Crystal record: TaNiGe (Imm2)

TaNiGe was modelled from TaNiGe (Pnma) by relaxing it anew from a structure of space group Imm2.

Method
The geometry is from r2SCAN (VASP, 500 eV cutoff) under symmetry constraints. Values from PBEsol (GPAW) and the machine-learned potential SevenNet-0 follow a separate relaxation.

Computing times, on virtual CPUs of a shared Intel Xeon server
Method | k-points | One run
r2SCAN (VASP) | 11×11×11 | not given
PBEsol (GPAW) | 11×11×11 | 4.1 min on 6 CPUs
HSE06 (VASP) | 10×10×10 | not given
SevenNet-0 | n/a | under 1 s on 1 CPU
One run is the wall time to compute the 6-atom cell from scratch, at fixed geometry with those k-points, plus any analysis of its bands, orbitals and charges, which differs between methods. HSE06 (VASP) takes its exact exchange from every second k-point along each axis.

The properties listed below are for a state with no moment on Ni. Optical values are for the mean permittivity over polarisations, from direct transitions, broadened by 0.1 eV or more, and lack excitons, local fields and phonons. They have a k-mesh of their own (18×18×18), which can leave them a few per cent off. Free electrons have Gaussian fillings of 0.2 eV here, and an assumed damping of 0.1 eV. In tests on known metals, the reflectance of orange or red light was typically 5 points off, but up to 30 in coloured ones such as copper and gold. In tests on known crystals, the index and extinction at 193 nm were typically 0.1 off, and at times 0.6.

Structure
data_TaNiGe
_symmetry_space_group_name_H-M 'Imm2'
_symmetry_Int_Tables_number 44
_cell_length_a 3.855
_cell_length_b 6.351
_cell_length_c 6.891
_cell_angle_alpha 90
_cell_angle_beta 90
_cell_angle_gamma 90
loop_
_atom_site_label
_atom_site_fract_x
_atom_site_fract_y
_atom_site_fract_z
Ni1 0 0.1925 0.6249
Ge1 0 0.279 0.2991
Ta1 0 0 0.0026
Ta2 0.5 0 0.4122

Properties
Property | Method and value
Formation energy (eV/atom) | r2SCAN gives −0.380, PBEsol gives −0.442, SevenNet-0 gives −0.385
Volume per atom (Å³) | r2SCAN gives 14.06, PBEsol gives 13.95, SevenNet-0 gives 14.48
Reflectance at 589 nm (%) | r2SCAN gives 51.6, PBEsol gives 49.9
Refractive index at 589 nm | r2SCAN gives 3.95, PBEsol gives 3.84
Extinction coefficient at 193 nm | r2SCAN gives 2.30, PBEsol gives 2.23
Bulk modulus (GPa) | SevenNet-0 gives 171

It has no band gap in r2SCAN, and the states at the Fermi level are mainly Ni d and Ta d. It has none in HSE06 either.

Stability
At 0 K, SevenNet-0 finds no imaginary vibration in a supercell of 48 atoms. In r2SCAN another structure, of space group Pnma, lies 73 meV/atom lower.